Relaxed structures: RuCoPtSi6

Shear strain was applied to RuCoPtSi6 between [1-100] and [0001]. The strain is the decrease of the right angle between them, in hundredths of a radian. Only the atoms relaxed in the strained cells.

RuCoPtSi6 (P3m1), unstable to distortion according to a learned potential, relaxed in PBEsol (VASP):
{"group": "P3m1", "cell": {"a": 3.823, "c": 10.196}, "sites": [["Co", "1a", 0, 0, 0.0007], ["Pt", "1b", "1/3", "2/3", 0.3262], ["Ru", "1c", "2/3", "1/3", 0.672], ["Si", "1a", 0, 0, 0.22], ["Si", "1a", 0, 0, 0.7779], ["Si", "1b", "1/3", "2/3", 0.0713], ["Si", "1b", "1/3", "2/3", 0.579], ["Si", "1c", "2/3", "1/3", 0.4349], ["Si", "1c", "2/3", "1/3", 0.918]]}

RuCoPtSi6 (P3m1), +0.75% shear strain between [1-100] and [0001], relaxed in PBEsol (VASP):
{"group": "Cm", "cell": {"a": 6.694, "b": 3.865, "c": 9.989, "beta": 90.43}, "sites": [["Co", "2a", 0.0002, 0, 0.0007], ["Pt", "2a", 0.1669, 0.5, 0.3251], ["Ru", "2a", 0.3329, 0, 0.6725], ["Si", "2a", 0.0004, 0, 0.7728], ["Si", "2a", 0.1656, 0.5, 0.5838], ["Si", "2a", 0.1674, 0.5, 0.0685], ["Si", "2a", 0.333, 0, 0.9213], ["Si", "2a", 0.334, 0, 0.4309], ["Si", "2a", 0.4996, 0.5, 0.2245]]}

RuCoPtSi6 (P3m1), +1.5% shear strain between [1-100] and [0001], relaxed in PBEsol (VASP):
{"group": "Cm", "cell": {"a": 6.694, "b": 3.865, "c": 9.989, "beta": 90.86}, "sites": [["Co", "2a", 0.0003, 0, 0.0007], ["Pt", "2a", 0.1672, 0.5, 0.3251], ["Ru", "2a", 0.3325, 0, 0.6725], ["Si", "2a", 0.0008, 0, 0.7728], ["Si", "2a", 0.1646, 0.5, 0.5838], ["Si", "2a", 0.1681, 0.5, 0.0685], ["Si", "2a", 0.3326, 0, 0.9213], ["Si", "2a", 0.3346, 0, 0.4309], ["Si", "2a", 0.4993, 0.5, 0.2245]]}

RuCoPtSi6 (P3m1), +2.25% shear strain between [1-100] and [0001], relaxed in PBEsol (VASP) (doubtful):
{"group": "Cm", "cell": {"a": 6.694, "b": 3.865, "c": 9.99, "beta": 91.29}, "sites": [["Co", "2a", 0.0004, 0, 0.0007], ["Pt", "2a", 0.1676, 0.5, 0.325], ["Ru", "2a", 0.332, 0, 0.6725], ["Si", "2a", 0.0012, 0, 0.7728], ["Si", "2a", 0.1636, 0.5, 0.5838], ["Si", "2a", 0.1688, 0.5, 0.0684], ["Si", "2a", 0.3323, 0, 0.9213], ["Si", "2a", 0.3351, 0, 0.4309], ["Si", "2a", 0.499, 0.5, 0.2245]]}
